Relaxed structures: Hf2ZrSe4Te2

Biaxial strain was applied to Hf2ZrSe4Te2 in the (0001) plane. Positive strain is tensile. The atoms and the rest of the lattice relaxed, so that the only stress is the imposed one.

Hf2ZrSe4Te2 (P3m1), -1% biaxial strain in the (0001) plane, relaxed in r2SCAN+D3(BJ) (VASP):
{"group": "P3m1", "cell": {"a": 3.777, "c": 19.292}, "sites": [["Hf", "1a", 0, 0, 0.3338], ["Hf", "1a", 0, 0, 0.9929], ["Se", "1b", "1/3", "2/3", 0.5915], ["Se", "1b", "1/3", "2/3", 0.9133], ["Se", "1c", "2/3", "1/3", 0.073], ["Se", "1c", "2/3", "1/3", 0.7547], ["Te", "1b", "1/3", "2/3", 0.2388], ["Te", "1c", "2/3", "1/3", 0.4286], ["Zr", "1a", 0, 0, 0.6733]]}

Hf2ZrSe4Te2 (P3m1), -1% biaxial strain in the (0001) plane, relaxed in rev-vdW-DF2 (VASP):
{"group": "P3m1", "cell": {"a": 3.756, "c": 19.179}, "sites": [["Hf", "1a", 0, 0, 0.3338], ["Hf", "1a", 0, 0, 0.9932], ["Se", "1b", "1/3", "2/3", 0.5892], ["Se", "1b", "1/3", "2/3", 0.9114], ["Se", "1c", "2/3", "1/3", 0.0756], ["Se", "1c", "2/3", "1/3", 0.7563], ["Te", "1b", "1/3", "2/3", 0.2368], ["Te", "1c", "2/3", "1/3", 0.4307], ["Zr", "1a", 0, 0, 0.673]]}

Hf2ZrSe4Te2 (P3m1), +1% biaxial strain in the (0001) plane, relaxed in r2SCAN+D3(BJ) (VASP):
{"group": "P3m1", "cell": {"a": 3.854, "c": 19.106}, "sites": [["Hf", "1a", 0, 0, 0.3337], ["Hf", "1a", 0, 0, 0.993], ["Se", "1b", "1/3", "2/3", 0.5926], ["Se", "1b", "1/3", "2/3", 0.9144], ["Se", "1c", "2/3", "1/3", 0.072], ["Se", "1c", "2/3", "1/3", 0.7537], ["Te", "1b", "1/3", "2/3", 0.2398], ["Te", "1c", "2/3", "1/3", 0.4275], ["Zr", "1a", 0, 0, 0.6733]]}

Hf2ZrSe4Te2 (P3m1), +1% biaxial strain in the (0001) plane, relaxed in rev-vdW-DF2 (VASP):
{"group": "P3m1", "cell": {"a": 3.832, "c": 19.019}, "sites": [["Hf", "1a", 0, 0, 0.3338], ["Hf", "1a", 0, 0, 0.9931], ["Se", "1b", "1/3", "2/3", 0.5904], ["Se", "1b", "1/3", "2/3", 0.9124], ["Se", "1c", "2/3", "1/3", 0.0744], ["Se", "1c", "2/3", "1/3", 0.7554], ["Te", "1b", "1/3", "2/3", 0.2376], ["Te", "1c", "2/3", "1/3", 0.4299], ["Zr", "1a", 0, 0, 0.6731]]}

Hf2ZrSe4Te2 (P3m1), +2% biaxial strain in the (0001) plane, relaxed in r2SCAN+D3(BJ) (VASP):
{"group": "P3m1", "cell": {"a": 3.892, "c": 19.01}, "sites": [["Hf", "1a", 0, 0, 0.3336], ["Hf", "1a", 0, 0, 0.993], ["Se", "1b", "1/3", "2/3", 0.5932], ["Se", "1b", "1/3", "2/3", 0.9149], ["Se", "1c", "2/3", "1/3", 0.0715], ["Se", "1c", "2/3", "1/3", 0.7533], ["Te", "1b", "1/3", "2/3", 0.2403], ["Te", "1c", "2/3", "1/3", 0.4269], ["Zr", "1a", 0, 0, 0.6734]]}

Hf2ZrSe4Te2 (P3m1), +2% biaxial strain in the (0001) plane, relaxed in rev-vdW-DF2 (VASP):
{"group": "P3m1", "cell": {"a": 3.87, "c": 18.927}, "sites": [["Hf", "1a", 0, 0, 0.3337], ["Hf", "1a", 0, 0, 0.9931], ["Se", "1b", "1/3", "2/3", 0.5909], ["Se", "1b", "1/3", "2/3", 0.913], ["Se", "1c", "2/3", "1/3", 0.0739], ["Se", "1c", "2/3", "1/3", 0.7549], ["Te", "1b", "1/3", "2/3", 0.238], ["Te", "1c", "2/3", "1/3", 0.4294], ["Zr", "1a", 0, 0, 0.6732]]}

Hf2ZrSe4Te2 (P3m1), +2% biaxial strain in the (0001) plane, other dimensions held, relaxed in r2SCAN+D3(BJ) (VASP):
{"group": "P3m1", "cell": {"a": 3.892, "c": 19.208}, "sites": [["Hf", "1a", 0, 0, 0.3338], ["Hf", "1a", 0, 0, 0.993], ["Se", "1b", "1/3", "2/3", 0.5938], ["Se", "1b", "1/3", "2/3", 0.9155], ["Se", "1c", "2/3", "1/3", 0.0708], ["Se", "1c", "2/3", "1/3", 0.7525], ["Te", "1b", "1/3", "2/3", 0.2412], ["Te", "1c", "2/3", "1/3", 0.4262], ["Zr", "1a", 0, 0, 0.6733]]}

Hf2ZrSe4Te2 (P3m1), +2% biaxial strain in the (0001) plane, other dimensions held, relaxed in rev-vdW-DF2 (VASP):
{"group": "P3m1", "cell": {"a": 3.87, "c": 19.103}, "sites": [["Hf", "1a", 0, 0, 0.3338], ["Hf", "1a", 0, 0, 0.9932], ["Se", "1b", "1/3", "2/3", 0.5915], ["Se", "1b", "1/3", "2/3", 0.9136], ["Se", "1c", "2/3", "1/3", 0.0733], ["Se", "1c", "2/3", "1/3", 0.7541], ["Te", "1b", "1/3", "2/3", 0.2388], ["Te", "1c", "2/3", "1/3", 0.4287], ["Zr", "1a", 0, 0, 0.673]]}
